Crystal record: TbCr2As2 (Pmmn)

The starting structure is that of CeNi2As2 (P4/nmm), with Ce replaced by Tb, and Ni replaced by Cr.

Method
VASP relaxed the atoms and the lattice in PBE, with PBE PAW potentials (Cr_pv, As, Tb_3), a 520 eV cutoff, Gaussian smearing of 0.1 eV and 6×6×3 k-points along the computed cell's own vectors. The spins are collinear and spin–orbit coupling is left out, so no moment has an orbital part. An atom's moment is the part within a sphere round it, so the atoms' moments needn't add up to the cell's. In a test, such moments on V to Ni lay typically 0.2 to 0.4 μB from measured ordered moments. In a test, a search of spin orders like the one below ended with antiparallel spins for three in four known antiferromagnets, and with parallel ones for seven in eight ferromagnets.

Computing times, on virtual CPUs of a shared server
Method | k-points | Work | Runs | Total CPU time
PBE (VASP) | 6×6×3 | 1 cell of 10 atoms, relaxed | 14 | 2.9 h
A total includes any relaxation, mostly from another method's geometry, and further runs for band edges, spin states, other properties or references, whose cells and meshes can differ.

The 4f electrons of Tb are frozen in the core, as in Tb³⁺, so no computed moment includes theirs. By Hund's rules the free ion has 9 μB, from spin and orbit together, and a crystal's field can lower that. The PBE formation energy is against the pure elements, each relaxed by the same method, and has no fitted corrections. In a test on known compounds, such values lay typically 0.05 eV per atom from measured enthalpies, and over 0.18 in one case of ten. It doesn't show whether the crystal is stable against other compounds.

Results
Property | Method and value
Net spin moment of the 10-atom cell, without the 4f electrons of Tb | PBE gives 0.00 μB
Formation energy | PBE gives −0.348 eV/atom
Volume | PBE gives 18.69 Å³ per atom

In PBE the state given has antiparallel spins that cancel, and no gap or one of under 0.1 eV. Its spins started with sizes of 3 μB on Cr. The crystal was first relaxed from a start with parallel spins, and two other patterns of signs were then tried at that geometry. The lower lay 50 meV per atom of Cr below the first state, so it was relaxed in its turn and is the one given. The first had parallel spins, with a net moment of 10.52 μB for this cell. An order that wasn't tried may lie lower. The relaxation kept the symmetry of the atoms and their starting spins. Any distortions of under 0.02 Å were then averaged out. The crystal started in the space group P4/nmm and ended in Pmmn. That change may belong to this one state at 0 K, and need not be seen in a sample.

Structure
The crystal is orthorhombic (Pmmn). Its 10-atom cell in POSCAR format:
TbCr2As2
1.0
4.1726 0 0
0 4.5128 0
0 0 9.9234
Cr As Tb
4 4 2
Direct
0.5 0 0.8892
0.5 0.5 0.5047
0 0.5 0.1108
0 0 0.4953
0 0.5 0.3573
0.5 0.5 0.9792
0 0 0.0208
0.5 0 0.6427
0.5 0 0.2399
0 0.5 0.7601

Spin moments in μB, without the 4f electrons of Tb, in the same order of atoms:
PBE: 2.60 3.16 −2.60 −3.16 0.02 0.00 0.00 −0.02 −0.09 0.09